Relaxed structures: ZnCd2WN4

Biaxial strain was applied to ZnCd2WN4 in the (001) plane. Positive strain is tensile. Indices refer to the conventional cell of the ordered crystal (Pc). The atoms and the rest of the lattice relaxed, so that the only stress is the imposed one.

ZnCd2WN4 (Pc), -1.5% biaxial strain in the (001) plane, relaxed in r2SCAN (VASP):
{"group": "Pc", "cell": {"a": 5.528, "b": 5.795, "c": 8.924, "beta": 127.98}, "sites": [["Cd", "2a", 0.2735, 0.3274, 0.9991], ["Cd", "2a", 0.5243, 0.1704, 0.7526], ["N", "2a", 0.0843, 0.1585, 0.7186], ["N", "2a", 0.4144, 0.3079, 0.48], ["N", "2a", 0.6884, 0.1933, 0.2808], ["N", "2a", 0.8871, 0.367, 0.02], ["W", "2a", 0.7698, 0.3234, 0.5001], ["Zn", "2a", 0.0189, 0.1757, 0.2487]]}

ZnCd2WN4 (Pc), -1.5% biaxial strain in the (001) plane, relaxed in PBEsol (VASP):
{"group": "Pc", "cell": {"a": 5.514, "b": 5.765, "c": 8.868, "beta": 128.1}, "sites": [["Cd", "2a", 0.2729, 0.3286, 0.9995], ["Cd", "2a", 0.5227, 0.1705, 0.7525], ["N", "2a", 0.087, 0.1585, 0.7202], ["N", "2a", 0.4138, 0.3082, 0.4803], ["N", "2a", 0.6874, 0.1917, 0.2793], ["N", "2a", 0.8882, 0.3656, 0.0195], ["W", "2a", 0.77, 0.3235, 0.5], ["Zn", "2a", 0.0186, 0.1755, 0.2486]]}

ZnCd2WN4 (Pc), -0.75% biaxial strain in the (001) plane, relaxed in r2SCAN (VASP):
{"group": "Pc", "cell": {"a": 5.571, "b": 5.84, "c": 8.9, "beta": 128.39}, "sites": [["Cd", "2a", 0.2716, 0.3316, 0.9992], ["Cd", "2a", 0.5231, 0.1683, 0.7529], ["N", "2a", 0.0853, 0.1575, 0.7192], ["N", "2a", 0.4167, 0.3079, 0.4801], ["N", "2a", 0.6888, 0.1924, 0.2802], ["N", "2a", 0.887, 0.3695, 0.0198], ["W", "2a", 0.7698, 0.3231, 0.5001], ["Zn", "2a", 0.0185, 0.1752, 0.2485]]}

ZnCd2WN4 (Pc), -0.75% biaxial strain in the (001) plane, relaxed in PBEsol (VASP):
{"group": "Pc", "cell": {"a": 5.556, "b": 5.809, "c": 8.844, "beta": 128.51}, "sites": [["Cd", "2a", 0.271, 0.3331, 0.9996], ["Cd", "2a", 0.5217, 0.1682, 0.7528], ["N", "2a", 0.0881, 0.1576, 0.7208], ["N", "2a", 0.4161, 0.3081, 0.4803], ["N", "2a", 0.6877, 0.1909, 0.2786], ["N", "2a", 0.8881, 0.3679, 0.0193], ["W", "2a", 0.77, 0.3233, 0.5], ["Zn", "2a", 0.018, 0.1745, 0.2484]]}

ZnCd2WN4 (Pc), +0.75% biaxial strain in the (001) plane, relaxed in r2SCAN (VASP):
{"group": "Pc", "cell": {"a": 5.655, "b": 5.928, "c": 8.857, "beta": 129.18}, "sites": [["Cd", "2a", 0.2682, 0.3395, 0.9991], ["Cd", "2a", 0.5212, 0.1645, 0.7536], ["N", "2a", 0.0871, 0.1558, 0.7203], ["N", "2a", 0.421, 0.3079, 0.4803], ["N", "2a", 0.6888, 0.1908, 0.2787], ["N", "2a", 0.8867, 0.3742, 0.0195], ["W", "2a", 0.7698, 0.3225, 0.5], ["Zn", "2a", 0.0179, 0.1739, 0.2485]]}

ZnCd2WN4 (Pc), +0.75% biaxial strain in the (001) plane, relaxed in PBEsol (VASP):
{"group": "Pc", "cell": {"a": 5.64, "b": 5.897, "c": 8.8, "beta": 129.34}, "sites": [["Cd", "2a", 0.2675, 0.3408, 0.9996], ["Cd", "2a", 0.5198, 0.1646, 0.7535], ["N", "2a", 0.0901, 0.1559, 0.7221], ["N", "2a", 0.4205, 0.3082, 0.4805], ["N", "2a", 0.6878, 0.1892, 0.2771], ["N", "2a", 0.8879, 0.3727, 0.019], ["W", "2a", 0.77, 0.3228, 0.5], ["Zn", "2a", 0.0171, 0.1731, 0.2482]]}

ZnCd2WN4 (Pc), +1.5% biaxial strain in the (001) plane, relaxed in r2SCAN (VASP):
{"group": "Pc", "cell": {"a": 5.697, "b": 5.972, "c": 8.839, "beta": 129.57}, "sites": [["Cd", "2a", 0.2668, 0.343, 0.9992], ["Cd", "2a", 0.5204, 0.1629, 0.7539], ["N", "2a", 0.0879, 0.1551, 0.721], ["N", "2a", 0.4231, 0.3078, 0.4804], ["N", "2a", 0.6888, 0.19, 0.278], ["N", "2a", 0.8866, 0.3766, 0.0192], ["W", "2a", 0.7698, 0.3221, 0.5], ["Zn", "2a", 0.0174, 0.1735, 0.2483]]}

ZnCd2WN4 (Pc), +1.5% biaxial strain in the (001) plane, relaxed in PBEsol (VASP):
{"group": "Pc", "cell": {"a": 5.682, "b": 5.941, "c": 8.781, "beta": 129.74}, "sites": [["Cd", "2a", 0.2661, 0.3444, 0.9996], ["Cd", "2a", 0.519, 0.1629, 0.7538], ["N", "2a", 0.091, 0.1551, 0.7227], ["N", "2a", 0.4225, 0.3082, 0.4806], ["N", "2a", 0.6878, 0.1884, 0.2764], ["N", "2a", 0.8877, 0.375, 0.0188], ["W", "2a", 0.7699, 0.3225, 0.5], ["Zn", "2a", 0.0167, 0.1725, 0.2481]]}

ZnCd2WN4 (Pc), +1.5% biaxial strain in the (001) plane, other dimensions held, relaxed in r2SCAN (VASP):
{"group": "Pc", "cell": {"a": 5.697, "b": 5.972, "c": 8.93, "beta": 129.2}, "sites": [["Cd", "2a", 0.2684, 0.34, 0.9991], ["Cd", "2a", 0.5214, 0.1645, 0.7534], ["N", "2a", 0.0856, 0.1565, 0.7194], ["N", "2a", 0.4224, 0.3077, 0.4803], ["N", "2a", 0.6891, 0.1913, 0.2798], ["N", "2a", 0.8861, 0.3757, 0.0194], ["W", "2a", 0.7697, 0.3223, 0.5], ["Zn", "2a", 0.0181, 0.1745, 0.2486]]}

ZnCd2WN4 (Pc), +1.5% biaxial strain in the (001) plane, other dimensions held, relaxed in PBEsol (VASP):
{"group": "Pc", "cell": {"a": 5.682, "b": 5.941, "c": 8.874, "beta": 129.35}, "sites": [["Cd", "2a", 0.2678, 0.3413, 0.9995], ["Cd", "2a", 0.5201, 0.1646, 0.7533], ["N", "2a", 0.0886, 0.1566, 0.7211], ["N", "2a", 0.4218, 0.308, 0.4806], ["N", "2a", 0.6881, 0.1898, 0.2783], ["N", "2a", 0.8872, 0.3741, 0.019], ["W", "2a", 0.7699, 0.3226, 0.5], ["Zn", "2a", 0.0173, 0.1735, 0.2482]]}
